Tetragonal TiAuZn from first principles

TiAuZn was derived from TiRhZn (P4mm) by replacing Rh by Au.

How was it computed?
We optimised the atoms and lattice with plane-wave r2SCAN in our DFT code, keeping the symmetry. For comparison we relaxed it with the hybrid HSE06 (our DFT code).

Computing times, on virtual CPUs of a shared AMD EPYC server
Method | k-points | One run
r2SCAN (our DFT code) | 14×14×4 | 2.3 min on 2 CPUs
r2SCAN+rVV10 (our DFT code) | 14×14×4 | 2.2 min on 1 CPU
HISS (our DFT code) | 11×11×3 | 86 s on 8 CPUs
HSE06 (our DFT code) | 11×11×3 | 1.9 min on 8 CPUs
PBEsol+DMFT (w2dynamics) | 16×16×4 | not given
One run is the wall time to compute the 6-atom cell from scratch, at fixed geometry with those k-points, plus any analysis of its bands, orbitals and charges, which differs between methods. DMFT's k-points and times are for primitive cells, which can have fewer atoms, and one run covers its bands and all the iterations of its loop.

r2SCAN tends to overstate a metal's moments. The plasma energy is the unscreened one, from the bands' slopes on the Fermi surface, which was sampled on a fine grid of its own, and not on the k-mesh. It is not the plasmon's energy, which is shifted by transitions between bands. Among metals that have been measured, Drude fits to optical data mostly come within 10% of such values for simple and noble metals. They are up to about 40% lower for transition metals and their compounds, and lower still for strongly correlated ones. The mean over directions is a root mean square. Spin-orbit coupling can matter with Au: in tests on metals with 5d elements, it lowered the plasma energy by 5% typically and 17% at most. HSE06 tends to make a metal's bands too wide and its moments too large, so a GGA is often nearer to measurement. The spins were started parallel, and another order may lie lower.

Where are the atoms?
The crystal is tetragonal (P4mm). Its primitive cell in POSCAR format:
TiAuZn
1.0
2.9493 0 0
0 2.9493 0
0 0 11.0233
Ti Zn Au
2 2 2
Direct
0 0 0.0031
0 0 0.3555
0 0 0.6671
0.5 0.5 0.5209
0.5 0.5 0.18
0.5 0.5 0.8294

What does the calculation predict?
Property | r2SCAN | HSE06
Formation energy (eV/atom) | −0.323 | −0.313
Spin moment per atom (μB) | 0.31 | 0.35
Volume per atom (Å³) | 15.98 | 16.21
Drude plasma energy (mean over directions), in eV | 5.02 | n/a

It has no band gap in r2SCAN, and the states at the Fermi level are mainly Ti d. It has none in HISS or HSE06 either. In Quantum ESPRESSO, PBEsol gives a spin moment per atom of 0.00 μB (while in our DFT code it gives 0.07 μB). AM05 in the program VASP disagrees on the spin moment per atom, giving 0.00 μB. SOGGA in the program VASP disagrees on the spin moment per atom, giving 0.07 μB. Dynamical mean-field theory (PBEsol+DMFT in w2dynamics; U = 3.7 eV and J = 0.57 eV on Ti d) describes the paramagnet at 600 K. Such results depend on U and J. The paramagnet is a Fermi liquid. It has a mass enhancement of 1.5 and no large unscreened d moment.

What is known of its stability?
At 0 K, PBEsol in our DFT code finds no imaginary vibration at the zone centre.